Relaxed structures: ScRh2PtB

In ScRh2PtB, a fraction x of the Pt atoms was replaced by Cu. Every composition used one cell of 10 atoms with 2 of these sites, and the atoms and the lattice relaxed.

ScRh2PtB (P4/mmm), relaxed in mBEEF (VASP):
{"group": "P4/mmm", "cell": {"a": 4.107, "c": 4.098}, "sites": [["B", "1d", 0.5, 0.5, 0.5], ["Pt", "1c", 0.5, 0.5, 0], ["Rh", "2e", 0, 0.5, 0.5], ["Sc", "1a", 0, 0, 0]]}

ScRh2PtB (P4/mmm), relaxed in r2SCAN+SOC (our DFT code):
{"group": "P4/mmm", "cell": {"a": 4.128, "c": 4.119}, "sites": [["B", "1d", 0.5, 0.5, 0.5], ["Pt", "1c", 0.5, 0.5, 0], ["Rh", "2e", 0, 0.5, 0.5], ["Sc", "1a", 0, 0, 0]]}

Sc2Rh4CuPtB2 (I4/mmm), relaxed in PBEsol (our DFT code):
{"group": "I4/mmm", "cell": {"a": 5.787, "c": 8.078}, "sites": [["B", "4e", 0, 0, 0.2412], ["Cu", "2a", 0, 0, 0], ["Pt", "2b", 0, 0, 0.5], ["Rh", "8f", 0.25, 0.25, 0.25], ["Sc", "4c", 0, 0.5, 0]]}

Sc2Rh4CuPtB2 (I4/mmm), relaxed in LDA (VASP):
{"group": "I4/mmm", "cell": {"a": 5.747, "c": 8.025}, "sites": [["B", "4e", 0, 0, 0.2404], ["Cu", "2a", 0, 0, 0], ["Pt", "2b", 0, 0, 0.5], ["Rh", "8f", 0.25, 0.25, 0.25], ["Sc", "4c", 0, 0.5, 0]]}

Sc2Rh4CuPtB2 (I4/mmm), relaxed in mBEEF (VASP):
{"group": "I4/mmm", "cell": {"a": 5.788, "c": 8.109}, "sites": [["B", "4e", 0, 0, 0.2427], ["Cu", "2a", 0, 0, 0], ["Pt", "2b", 0, 0, 0.5], ["Rh", "8f", 0.25, 0.25, 0.25], ["Sc", "4c", 0, 0.5, 0]]}

Sc2Rh4CuPtB2 (I4/mmm), relaxed in r2SCAN+SOC (our DFT code):
{"group": "I4/mmm", "cell": {"a": 5.819, "c": 8.107}, "sites": [["B", "4e", 0, 0, 0.2415], ["Cu", "2a", 0, 0, 0], ["Pt", "2b", 0, 0, 0.5], ["Rh", "8f", 0.25, 0.25, 0.25], ["Sc", "4c", 0, 0.5, 0]]}

Sc2Rh4CuPtB2 (I4/mmm), relaxed in HSE06 (our DFT code):
{"group": "I4/mmm", "cell": {"a": 5.793, "c": 8.134}, "sites": [["B", "4e", 0, 0, 0.2424], ["Cu", "2a", 0, 0, 0], ["Pt", "2b", 0, 0, 0.5], ["Rh", "8f", 0.25, 0.25, 0.25], ["Sc", "4c", 0, 0.5, 0]]}
